Computed properties of TiMoNb2Co8 (P3m1)

This crystal was derived from TiTaNb2Co8 (P3m1; itself made from NbCo2 by substitution) by replacing Ta by Mo.

We optimised the atoms and lattice with plane-wave PBEsol in VASP, keeping the symmetry. For comparison we relaxed it with the machine-learned potential SevenNet-0.

Computing times, on virtual CPUs of a shared server
Method | k-points | Work | Runs | Total CPU time
PBEsol (VASP) | 9×9×5 | 3 cells of 12 atoms, relaxed | 25 | 7 h
SevenNet-0 | n/a | 3 cells of 12 atoms, relaxed, with phonons and elastic constants | 202 | 4.9 min
This crystal was computed as one of a series. A total includes any relaxation, mostly from another method's geometry, and further runs for band edges, spin states, other properties or references, whose cells and meshes can differ.

The density of states is a broadened average over interpolated bands, and can be 20% or more from the value at the Fermi level itself. The spins were started parallel, and another order may lie lower.

{"space_group": "P3m1 (No. 156)", "abc_angstrom": [4.666, 4.666, 7.584], "angles": [90, 90, 120], "sites": [["Ti", "1c", 0.6667, 0.3333, 0.5551], ["Co", "1a", 0, 0, 0.5017], ["Co", "1a", 0, 0, 0.0001], ["Co", "3d", 0.337, 0.1685, 0.2523], ["Co", "3d", 0.1689, 0.3378, 0.748], ["Nb", "1c", 0.6667, 0.3333, 0.9291], ["Nb", "1b", 0.3333, 0.6667, 0.075], ["Mo", "1b", 0.3333, 0.6667, 0.4381]]}

At 0 K, SevenNet-0 finds no imaginary vibration in a supercell of 48 atoms.

Property | PBEsol | SevenNet-0
Formation energy (eV/atom) | −0.183 | −0.200
Spin moment per atom (μB) | 0.21 | n/a
Volume per atom (Å³) | 11.92 | 12.49
Bulk modulus (GPa) | n/a | 210
Density of states within 0.4 eV of E_F (states/eV per atom) | 1.51 | n/a

It has no band gap in PBEsol, and the states at the Fermi level are mainly Co d. In Quantum ESPRESSO, PBEsol converged to another spin state.